Relaxed structures: ScAlN2

In ScAlN2, a fraction x of the Al atoms was replaced by Ga. Every composition used one cell of 8 atoms with 2 of these sites, and the atoms and the lattice relaxed.

ScAlN2 (C2/m), relaxed in PBE (VASP):
{"group": "C2/m", "cell": {"a": 10.116, "b": 3.048, "c": 5.317, "beta": 99.47}, "sites": [["Al", "4i", 0.128, 0, 0.3784], ["N", "2a", 0, 0, 0], ["N", "2d", 0, 0.5, 0.5], ["N", "4i", 0.2441, 0.5, 0.2705], ["Sc", "4i", 0.1247, 0.5, 0.8678]]}

ScAlN2 (C2/m), relaxed in WC (SIESTA):
{"group": "C2/m", "cell": {"a": 10.063, "b": 3.034, "c": 5.271, "beta": 99.47}, "sites": [["Al", "4i", 0.1267, 0, 0.377], ["N", "2a", 0, 0, 0], ["N", "2d", 0, 0.5, 0.5], ["N", "4i", 0.2446, 0.5, 0.2682], ["Sc", "4i", 0.1254, 0.5, 0.8686]]}

Sc2AlGaN4 (Cm), relaxed in PBE (VASP):
{"group": "Cm", "cell": {"a": 10.224, "b": 3.084, "c": 5.36, "beta": 99.18}, "sites": [["Al", "2a", 0.3732, 0.5, 0.6263], ["Ga", "2a", 0.1298, 0, 0.3799], ["N", "2a", 0.2479, 0.5, 0.2682], ["N", "2a", 0.2571, 0, 0.7372], ["N", "2a", 0.4943, 0, 0.5041], ["N", "2a", 0.4962, 0.5, 0.9862], ["Sc", "2a", 0.1243, 0.5, 0.8655], ["Sc", "2a", 0.3772, 0, 0.1327]]}

Sc2AlGaN4 (Cm), relaxed in WC (SIESTA):
{"group": "Cm", "cell": {"a": 10.162, "b": 3.068, "c": 5.314, "beta": 99.22}, "sites": [["Al", "2a", 0.3736, 0.5, 0.6258], ["Ga", "2a", 0.1285, 0, 0.3781], ["N", "2a", 0.2483, 0.5, 0.2663], ["N", "2a", 0.2565, 0, 0.739], ["N", "2a", 0.4944, 0, 0.5044], ["N", "2a", 0.4968, 0.5, 0.9881], ["Sc", "2a", 0.125, 0.5, 0.8664], ["Sc", "2a", 0.3768, 0, 0.1318]]}

ScGaN2 (C2/m), relaxed in PBE (VASP):
{"group": "C2/m", "cell": {"a": 10.331, "b": 3.12, "c": 5.4, "beta": 98.9}, "sites": [["Ga", "4i", 0.1286, 0, 0.3741], ["N", "2a", 0, 0, 0], ["N", "2d", 0, 0.5, 0.5], ["N", "4i", 0.2465, 0.5, 0.26], ["Sc", "4i", 0.1229, 0.5, 0.8649]]}
